Relaxed structures: CH7Ga3O

Biaxial strain was applied to CH7Ga3O in the (010) plane. Positive strain is tensile. Indices refer to the conventional cell of the ordered crystal (P-1). The atoms and the rest of the lattice relaxed, so that the only stress is the imposed one.

CH7Ga3O (P-1), -1.2% biaxial strain in the (010) plane, relaxed in rVV10:
{"group": "P-1", "cell": {"a": 6.387, "b": 6.951, "c": 8.482, "alpha": 76.21, "beta": 72.19, "gamma": 79.5}, "sites": [["C", "2i", 0.4239, 0.8851, 0.7545], ["Ga", "2i", 0.0524, 0.3308, 0.2044], ["Ga", "2i", 0.2548, 0.596, 0.2461], ["Ga", "2i", 0.2824, 0.2327, 0.4334], ["H", "2i", 0.085, 0.7352, 0.3587], ["H", "2i", 0.1201, 0.57, 0.1005], ["H", "2i", 0.1749, 0.1846, 0.0838], ["H", "2i", 0.1928, 0.0237, 0.4902], ["H", "2i", 0.1974, 0.6438, 0.6976], ["H", "2i", 0.3989, 0.2961, 0.5477], ["H", "2i", 0.4958, 0.6335, 0.1426], ["O", "2i", 0.3055, 0.9426, 0.8685]]}

CH7Ga3O (P-1), -2.4% biaxial strain in the (010) plane, relaxed in rVV10:
{"group": "P-1", "cell": {"a": 6.309, "b": 7.086, "c": 8.379, "alpha": 76.39, "beta": 72.18, "gamma": 79.59}, "sites": [["C", "2i", 0.4215, 0.8841, 0.7558], ["Ga", "2i", 0.0522, 0.3312, 0.2025], ["Ga", "2i", 0.2576, 0.5895, 0.2474], ["Ga", "2i", 0.2826, 0.2334, 0.4359], ["H", "2i", 0.0851, 0.7266, 0.3609], ["H", "2i", 0.121, 0.5655, 0.0992], ["H", "2i", 0.1767, 0.1878, 0.0804], ["H", "2i", 0.1887, 0.0299, 0.4905], ["H", "2i", 0.2002, 0.645, 0.6972], ["H", "2i", 0.402, 0.2914, 0.553], ["H", "2i", 0.4993, 0.3718, 0.8579], ["O", "2i", 0.304, 0.9401, 0.8724]]}

CH7Ga3O (P-1), -3.6% biaxial strain in the (010) plane, relaxed in rVV10:
{"group": "P-1", "cell": {"a": 6.234, "b": 7.31, "c": 8.276, "alpha": 76.92, "beta": 72.18, "gamma": 77.84}, "sites": [["C", "2i", 0.4021, 0.8845, 0.7603], ["Ga", "2i", 0.0595, 0.3359, 0.1943], ["Ga", "2i", 0.2566, 0.5821, 0.2514], ["Ga", "2i", 0.2892, 0.2354, 0.4338], ["H", "2i", 0.0746, 0.7153, 0.3683], ["H", "2i", 0.1184, 0.5645, 0.0985], ["H", "2i", 0.1941, 0.0416, 0.4768], ["H", "2i", 0.1956, 0.1982, 0.0678], ["H", "2i", 0.1963, 0.6451, 0.7023], ["H", "2i", 0.4078, 0.2803, 0.5588], ["H", "2i", 0.4986, 0.6248, 0.1444], ["O", "2i", 0.2772, 0.9414, 0.8767]]}

CH7Ga3O (P-1), -3.6% biaxial strain in the (010) plane, other dimensions held, relaxed in rVV10:
{"group": "P-1", "cell": {"a": 6.234, "b": 6.795, "c": 8.276, "alpha": 76.41, "beta": 72.19, "gamma": 80.3}, "sites": [["C", "2i", 0.4247, 0.8865, 0.7542], ["Ga", "2i", 0.0465, 0.3311, 0.2064], ["Ga", "2i", 0.2636, 0.6009, 0.243], ["Ga", "2i", 0.2809, 0.2331, 0.4397], ["H", "2i", 0.0925, 0.7481, 0.3532], ["H", "2i", 0.126, 0.5713, 0.0945], ["H", "2i", 0.1653, 0.1757, 0.0883], ["H", "2i", 0.1883, 0.0188, 0.4983], ["H", "2i", 0.2085, 0.6352, 0.6949], ["H", "2i", 0.4008, 0.2992, 0.5563], ["H", "2i", 0.4878, 0.3652, 0.8621], ["O", "2i", 0.3102, 0.9432, 0.874]]}
